Relaxed structures: In5GaTe2Se4

Biaxial strain was applied to a sheet of In5GaTe2Se4 in its plane. Positive strain is tensile. Only the atoms relaxed in the strained cells.

A sheet of In5GaTe2Se4, relaxed in PBEsol (GPAW):
12
Lattice="4.0417 0 0 -2.0209 10.4772 0 0 0 18.5256" pbc="T T F"
Te 0 4.708 6.471
Te 2.021 1.072 6.629
Se 2.021 8.183 6.812
In 2.021 3.514 7.982
In 0 7.022 8.026
In 2.021 10.421 8.188
In 2.021 3.495 10.743
In 0 7.021 10.786
Ga 2.021 10.442 10.793
Se 2.021 1.06 11.861
Se 0 4.656 12.025
Se 2.021 8.264 11.998

A sheet of In5GaTe2Se4, -3% biaxial strain in its plane, relaxed in PBEsol (GPAW):
12
Lattice="3.9204 0 0 -1.9602 10.1634 0 0 0 18.5256" pbc="T T F"
Te 0 4.57 6.376
Te 1.96 1.024 6.579
Se 1.96 7.95 6.77
In 1.96 3.418 7.961
In 0 6.79 8.025
In 1.96 10.119 8.221
In 1.96 3.403 10.717
In 0 6.798 10.776
Ga 1.96 10.133 10.821
Se 1.96 1.049 11.926
Se 0 4.507 12.083
Se 1.96 8.004 12.058

A sheet of In5GaTe2Se4, -1.5% biaxial strain in its plane, relaxed in PBEsol (GPAW):
12
Lattice="3.9811 0 0 -1.9905 10.3205 0 0 0 18.5256" pbc="T T F"
Te 0 4.639 6.425
Te 1.991 1.049 6.603
Se 1.991 8.067 6.789
In 1.991 3.466 7.972
In 0 6.907 8.024
In 1.991 10.27 8.204
In 1.991 3.449 10.731
In 0 6.91 10.78
Ga 1.991 10.287 10.806
Se 1.991 1.053 11.894
Se 1.991 8.135 12.028
Se 0 4.582 12.055

A sheet of In5GaTe2Se4, +1.5% biaxial strain in its plane, relaxed in PBEsol (GPAW):
12
Lattice="4.1023 0 0 -2.0512 10.6349 0 0 0 18.5256" pbc="T T F"
Te 0 4.779 6.515
Te 2.051 1.095 6.655
Se 2.051 8.301 6.836
In 2.051 3.563 7.989
In 0 7.136 8.028
In 2.051 10.573 8.173
In 2.051 3.541 10.753
In 0 7.133 10.791
Ga 2.051 10.597 10.782
Se 2.051 1.068 11.827
Se 0 4.729 11.994
Se 2.051 8.394 11.968

A sheet of In5GaTe2Se4, +3% biaxial strain in its plane, relaxed in PBEsol (GPAW):
12
Lattice="4.1629 0 0 -2.0815 10.792 0 0 0 18.5256" pbc="T T F"
Te 0 4.85 6.557
Te 2.081 1.116 6.683
Se 2.081 8.419 6.862
In 2.081 3.612 7.994
In 0 7.249 8.03
In 2.081 10.725 8.161
In 2.081 3.587 10.762
In 0 7.245 10.798
Ga 2.081 10.752 10.773
Se 2.081 1.077 11.793
Se 2.081 8.522 11.938
Se 0 4.802 11.96
